Relaxed structures: Cu3Sn4O12

The amount of Ge in Cu3Sn4O12 was varied, by putting it in place of one Sn atom in cells of 38 and 19 atoms. In each cell the atoms and the lattice relaxed.

Cu3Sn4O12 (Im-3), spin-polarized, relaxed in r2SCAN (VASP):
{"group": "Im-3", "cell": {"a": 7.599}, "sites": [["Cu", "6b", 0, 0, 0.5], ["O", "24g", 0, 0.1729, 0.3233], ["Sn", "8c", 0.25, 0.25, 0.25]]}

Cu3Sn4O12 (Im-3), spin-polarized, relaxed in PBEsol (VASP):
{"group": "Im-3", "cell": {"a": 7.607}, "sites": [["Cu", "6b", 0, 0, 0.5], ["O", "24g", 0, 0.1722, 0.324], ["Sn", "8c", 0.25, 0.25, 0.25]]}

Ge substituting for Sn in Cu3Sn4O12 (Im-3), 12.5% Ge, spin-polarized, relaxed in r2SCAN (VASP):
{"group": "R-3", "cell": {"a": 10.618, "c": 13.196}, "sites": [["Cu", "18f", 0.0057, 0.5049, 0.748], ["Ge", "3a", 0, 0, 0], ["O", "18f", 0.0054, 0.8414, 0.414], ["O", "18f", 0.0078, 0.853, 0.9186], ["O", "18f", 0.0499, 0.7758, 0.2004], ["O", "18f", 0.0515, 0.7744, 0.7005], ["Sn", "3b", 0, 0, 0.5], ["Sn", "9d", 0, 0.5, 0.5], ["Sn", "9e", 0, 0.5, 0]]}

Ge substituting for Sn in Cu3Sn4O12 (Im-3), 12.5% Ge, spin-polarized, relaxed in PBEsol (VASP):
{"group": "R-3", "cell": {"a": 10.626, "c": 13.218}, "sites": [["Cu", "18f", 0.0058, 0.5048, 0.748], ["Ge", "3a", 0, 0, 0], ["O", "18f", 0.0045, 0.8409, 0.4136], ["O", "18f", 0.0071, 0.8526, 0.9183], ["O", "18f", 0.0505, 0.7758, 0.2], ["O", "18f", 0.052, 0.7738, 0.7], ["Sn", "3b", 0, 0, 0.5], ["Sn", "9d", 0, 0.5, 0.5], ["Sn", "9e", 0, 0.5, 0]]}

Ge substituting for Sn in Cu3Sn4O12 (Im-3), 25% Ge, spin-polarized, relaxed in r2SCAN (VASP):
{"group": "R-3", "cell": {"a": 10.491, "c": 6.605}, "sites": [["Cu", "9e", 0, 0.5, 0], ["Ge", "3b", 0, 0, 0.5], ["O", "18f", 0.0062, 0.852, 0.6644], ["O", "18f", 0.0511, 0.7739, 0.0981], ["Sn", "9d", 0, 0.5, 0.5]]}

Ge substituting for Sn in Cu3Sn4O12 (Im-3), 25% Ge, spin-polarized, relaxed in PBEsol (VASP):
{"group": "R-3", "cell": {"a": 10.5, "c": 6.618}, "sites": [["Cu", "9e", 0, 0.5, 0], ["Ge", "3b", 0, 0, 0.5], ["O", "18f", 0.0053, 0.8517, 0.6653], ["O", "18f", 0.0516, 0.7734, 0.099], ["Sn", "9d", 0, 0.5, 0.5]]}
